Orthorhombic Mn6Mo2W from first principles

This crystal was built from Ti2Mo (I4/mmm) by replacing Ti by Mn, then replacing 33.3% of the Mo by W in an ordered pattern.

The DFT code relaxed the cell in r2SCAN, with the DFT code's soft PAW datasets, plane waves to 500 eV, Gaussian smearing of 0.1 eV. A copy was also relaxed with PBEsol and the machine-learned potential SevenNet-l3i5.

Computing times, on virtual CPUs of a shared AMD EPYC server
Method | k-points | One run
r2SCAN | 9×9×9 | 2.5 min on 2 CPUs
PBEsol | 9×9×9 | 2.4 min on 1 CPU
r2SCAN+rVV10 | 9×9×9 | 1.7 min on 2 CPUs
SevenNet-l3i5 | n/a | under 1 s on 1 CPU
PBEsol+DMFT (w2dynamics) | 8×8×8 | not given
One run is the wall time to compute the 9-atom cell from scratch, at fixed geometry with those k-points, plus any analysis of its bands, orbitals and charges, which differs between methods. DMFT's k-points and times are for primitive cells, which can have fewer atoms, and one run covers its bands and all the iterations of its loop.

r2SCAN tends to overstate a metal's moments. The formation energy's elemental references include antiferromagnetic fcc Mn. Bulk Mn6Mo2W was computed with parallel spins. At its relaxed geometry under PBEsol, one antiparallel start ends within 15 meV per magnetic atom, so the true order is left open. That test may not hold for r2SCAN, which finds much larger moments.

The crystal is orthorhombic (Fmmm). Its primitive cell in extended XYZ format, in Å:
9
Lattice="-3.1754 -3.1754 0 -1.5877 -1.5877 4.2731 -3.1741 6.3495 0" pbc="T T T"
Mn -3.175 -3.175 2.896
Mn -6.349 -0.002 2.91
Mn -3.176 0.001 2.91
Mn -4.761 1.586 1.363
Mn -1.588 1.588 1.363
Mn -1.588 -1.588 1.377
W 0 0 0
Mo -3.179 3.179 0
Mo -3.171 -0.005 0

At 0 K, r2SCAN finds no imaginary vibration at the zone centre, though PBEsol finds it unstable, with imaginary vibration at the zone centre (down to 83i cm⁻¹). In r2SCAN it is unstable against its elements.

Formation energy (eV/atom): PBEsol gives 0.144, SevenNet-l3i5 gives 0.026
Spin moment per atom (μB): PBEsol gives 0.78
Volume per atom (Å³): PBEsol gives 12.41, SevenNet-l3i5 gives 12.83
Bulk modulus (GPa): SevenNet-l3i5 gives 129

The hybrid HSE06 in a DFT program has no result, as its electronic state failed the program's own checks. Dynamical mean-field theory (PBEsol+DMFT in w2dynamics; U = 6 eV and J = 0.76 eV on Mn d; U = 3.2 eV and J = 0.53 eV on Mo d) describes the paramagnet at 600 K. Such results depend on U and J. The paramagnet is a bad metal, in which d electrons of Mn scatter too strongly to form quasiparticles, so it has no mass enhancement. It has unscreened d moments of up to 2.2 μB.